Relaxed structures: SrPt3

One point defect at a time was put into SrPt3: Pt vacancy (site 1 of 3); Pt vacancy (site 2 of 3); O interstitial. The perfect cell has 36 atoms. Its lattice was held, and the atoms relaxed.

A neutral Pt vacancy (site 1 of 3) in SrPt3 (R-3m), 36-atom cell, relaxed in r2SCAN:
{"group": "C2/m", "cell": {"a": 9.502, "b": 16.459, "c": 9.42, "beta": 109.65}, "sites": [["Pt", "4h", 0, 0.1677, 0.5], ["Pt", "4i", 0.0775, 0.5, 0.2392], ["Pt", "4i", 0.1737, 0.5, 0.0057], ["Pt", "8j", 0.085, 0.1672, 0.2511], ["Pt", "8j", 0.1621, 0.1712, 0.0014], ["Pt", "8j", 0.1666, 0.0829, 0.7503], ["Pt", "8j", 0.168, 0.251, 0.7495], ["Pt", "8j", 0.1725, 0.4169, 0.7623], ["Sr", "2a", 0, 0, 0], ["Sr", "4g", 0, 0.3359, 0], ["Sr", "4i", 0.1444, 0, 0.423], ["Sr", "8j", 0.138, 0.336, 0.421]]}

A neutral Pt vacancy (site 1 of 3) in SrPt3 (R-3m), 36-atom cell, relaxed in PBEsol:
{"group": "C2/m", "cell": {"a": 9.426, "b": 16.327, "c": 9.361, "beta": 109.61}, "sites": [["Pt", "4h", 0, 0.1676, 0.5], ["Pt", "4i", 0.0779, 0.5, 0.2402], ["Pt", "4i", 0.1726, 0.5, 0.0054], ["Pt", "8j", 0.085, 0.1673, 0.2509], ["Pt", "8j", 0.1628, 0.1704, 0.0008], ["Pt", "8j", 0.1666, 0.0829, 0.75], ["Pt", "8j", 0.1678, 0.251, 0.7496], ["Pt", "8j", 0.172, 0.4169, 0.7617], ["Sr", "2a", 0, 0, 0], ["Sr", "4g", 0, 0.3354, 0], ["Sr", "4i", 0.1443, 0, 0.4231], ["Sr", "8j", 0.1383, 0.336, 0.4215]]}

A neutral Pt vacancy (site 2 of 3) in SrPt3 (R-3m), 36-atom cell, relaxed in r2SCAN:
35
Lattice="-2.7431 -1.5837 -8.8716 -8.2294 4.7512 0 8.2294 4.7512 0" pbc="T T T"
Sr -0.002 3.296 -8.87
Sr -2.632 7.852 -8.87
Pt -0.03 0.034 -8.832
Pt 2.757 4.708 -8.832
Pt -2.724 4.762 -8.835
Pt -4.128 0.798 -6.683
Pt -1.362 0.783 -6.659
Pt -8.225 3.156 -6.665
Pt -2.745 3.177 -6.685
Pt 2.74 3.18 -6.659
Pt -6.859 5.529 -6.683
Pt -4.108 5.537 -6.685
Pt -1.364 5.547 -6.65
Pt 1.363 5.553 -6.665
Sr -5.481 3.17 -5.133
Sr -0.002 3.163 -5.125
Sr 5.481 3.169 -5.125
Pt -2.735 1.578 -4.442
Pt 2.742 1.594 -4.442
Pt -0.009 6.33 -4.437
Sr -8.224 4.743 -3.759
Sr -2.745 4.75 -3.76
Sr 2.738 4.76 -3.759
Pt -4.146 2.395 -2.185
Pt -1.374 2.38 -2.195
Pt 1.369 2.376 -2.205
Pt -5.485 4.714 -2.185
Pt -0.002 4.749 -2.195
Pt 5.485 4.749 -2.205
Pt -4.112 7.123 -2.195
Pt -1.374 7.127 -2.195
Pt 1.405 7.146 -2.189
Pt 0.012 3.153 -0.042
Pt 5.48 3.185 -0.042
Sr -2.851 4.689 -0.004

A neutral Pt vacancy (site 2 of 3) in SrPt3 (R-3m), 36-atom cell, relaxed in PBEsol:
35
Lattice="-2.7211 -1.571 -8.8177 -8.1633 4.7131 0 8.1633 4.7131 0" pbc="T T T"
Pt -0.029 0.048 -8.784
Sr -0.002 3.274 -8.816
Pt -2.72 4.714 -8.788
Pt 2.748 4.664 -8.784
Sr -2.608 7.788 -8.816
Pt -4.093 0.79 -6.638
Pt -1.352 0.779 -6.614
Pt -8.159 3.132 -6.632
Pt -2.725 3.151 -6.64
Pt 2.72 3.153 -6.614
Pt -6.805 5.486 -6.638
Pt -4.076 5.491 -6.64
Pt -1.354 5.502 -6.618
Pt 1.354 5.508 -6.632
Sr -5.441 3.143 -5.096
Sr -0.002 3.14 -5.092
Sr 5.44 3.142 -5.092
Pt -2.716 1.567 -4.411
Pt 2.721 1.578 -4.411
Pt -0.008 6.279 -4.415
Sr -8.158 4.705 -3.74
Sr -2.723 4.712 -3.741
Sr 2.716 4.722 -3.74
Pt -4.111 2.374 -2.167
Pt -1.362 2.361 -2.182
Pt 1.357 2.358 -2.194
Pt -5.441 4.679 -2.167
Pt -0.002 4.711 -2.185
Pt 5.441 4.709 -2.194
Pt -4.079 7.067 -2.182
Pt -1.363 7.07 -2.185
Pt 1.392 7.088 -2.176
Pt 0.013 3.13 -0.034
Pt 5.439 3.159 -0.034
Sr -2.83 4.65 -0.003

A neutral O interstitial in SrPt3 (R-3m), 36-atom cell, relaxed in r2SCAN:
37
Lattice="-2.7431 -1.5837 -8.8716 -8.2294 4.7512 0 8.2294 4.7512 0" pbc="T T T"
Pt -0.004 -0.001 -8.812
Sr -0.014 3.174 -8.835
Pt 2.741 4.748 -8.812
Pt -2.739 4.753 -8.778
Sr -2.745 7.903 -8.835
Sr -5.47 3.177 -8.69
Pt -2.746 3.027 -6.71
Pt -4.238 5.611 -6.71
Pt -1.242 5.618 -6.719
Pt -4.115 0.709 -6.638
Pt -1.375 0.71 -6.64
Pt 1.3 0.833 -6.638
Pt -8.159 3.205 -6.629
Pt 2.67 3.205 -6.64
Pt 1.439 5.585 -6.629
O -2.729 4.76 -5.548
Sr -0.083 3.216 -5.063
Sr -2.743 7.822 -5.063
Sr -5.406 3.214 -5.033
Pt -2.743 1.512 -4.412
Pt 2.681 1.62 -4.412
Pt 0.061 6.37 -4.375
Sr -8.232 4.744 -3.736
Sr 2.735 4.753 -3.736
Sr -2.73 4.759 -3.286
Pt -4.131 2.34 -2.164
Pt -1.347 2.324 -2.164
Pt 1.351 2.376 -2.175
Pt 4.082 2.422 -2.164
Pt 5.476 4.734 -2.175
Pt -5.526 4.755 -2.164
Pt 0.049 4.746 -2.117
Pt 1.391 7.138 -2.125
Pt -1.351 7.172 -2.117
Pt -0.004 3.134 -0.002
Pt -5.449 3.189 -0.002
Pt 5.455 3.181 -0.002

A neutral O interstitial in SrPt3 (R-3m), 36-atom cell, relaxed in PBEsol:
37
Lattice="-2.7211 -1.571 -8.8177 -8.1633 4.7131 0 8.1633 4.7131 0" pbc="T T T"
Pt -0.004 -0.003 -8.764
Pt -2.723 1.529 -8.816
Pt -8.124 1.594 -8.815
Pt 2.684 1.59 -8.816
Sr -0.017 3.149 -8.779
Pt 2.716 4.711 -8.764
Sr -2.724 7.837 -8.779
Pt -2.713 4.718 -8.737
Sr -5.423 3.153 -8.64
Pt -2.722 3.011 -6.669
Pt -4.196 5.564 -6.669
Pt -1.24 5.568 -6.67
Pt -4.083 0.711 -6.596
Pt -1.362 0.712 -6.598
Pt 1.296 0.822 -6.596
Pt -8.102 3.176 -6.587
Pt 2.657 3.178 -6.598
Pt 1.421 5.535 -6.587
O -2.712 4.718 -5.508
Sr -5.371 3.183 -5.003
Sr -0.072 3.184 -5.028
Sr -2.721 7.772 -5.028
Pt -2.721 1.506 -4.384
Pt 2.665 1.603 -4.384
Pt 0.055 6.316 -4.35
Sr -8.165 4.705 -3.715
Sr 2.714 4.715 -3.715
Sr -2.708 4.72 -3.264
Pt -4.098 2.322 -2.153
Pt -1.337 2.307 -2.152
Pt 1.343 2.357 -2.164
Pt 4.051 2.402 -2.152
Pt -5.48 4.716 -2.153
Pt 5.433 4.698 -2.164
Pt 0.047 4.707 -2.107
Pt -1.342 7.113 -2.107
Pt 1.379 7.08 -2.119
